Relaxed structures: SnTe2

In SnTe2, one Te atom in 16 was replaced by As or Br. All runs used one cell of 24 atoms, in which the atoms and the lattice relaxed.

As substituting for Te in SnTe2 (Pa-3), 1 in 16, relaxed in PBEsol (GPAW):
{"group": "R3", "cell": {"a": 10.16, "c": 27.05}, "sites": [["As", "3a", 0, 0, 0.8068], ["Sn", "3a", 0, 0, 0.501], ["Sn", "3a", 0, 0, 0.998], ["Sn", "9b", 0.0182, 0.5075, 0.4976], ["Sn", "9b", 0.167, 0.829, 0.334], ["Te", "3a", 0, 0, 0.1982], ["Te", "3a", 0, 0, 0.3002], ["Te", "3a", 0, 0, 0.711], ["Te", "9b", 0.0169, 0.7512, 0.5666], ["Te", "9b", 0.0186, 0.7569, 0.0674], ["Te", "9b", 0.0898, 0.4066, 0.5978], ["Te", "9b", 0.0918, 0.4118, 0.0983]]}

Br substituting for Te in SnTe2 (Pa-3), 1 in 16, relaxed in PBEsol (GPAW):
{"group": "R3", "cell": {"a": 10.259, "c": 26.919}, "sites": [["Br", "3a", 0, 0, 0.1693], ["Sn", "3a", 0, 0, 0.5033], ["Sn", "3a", 0, 0, 0.9988], ["Sn", "9b", 0.0142, 0.5158, 0.0026], ["Sn", "9b", 0.161, 0.3374, 0.8322], ["Te", "3a", 0, 0, 0.3068], ["Te", "3a", 0, 0, 0.7037], ["Te", "3a", 0, 0, 0.8066], ["Te", "9b", 0.019, 0.2698, 0.0649], ["Te", "9b", 0.0216, 0.2592, 0.5708], ["Te", "9b", 0.0918, 0.6779, 0.5978], ["Te", "9b", 0.0926, 0.6902, 0.1021]]}
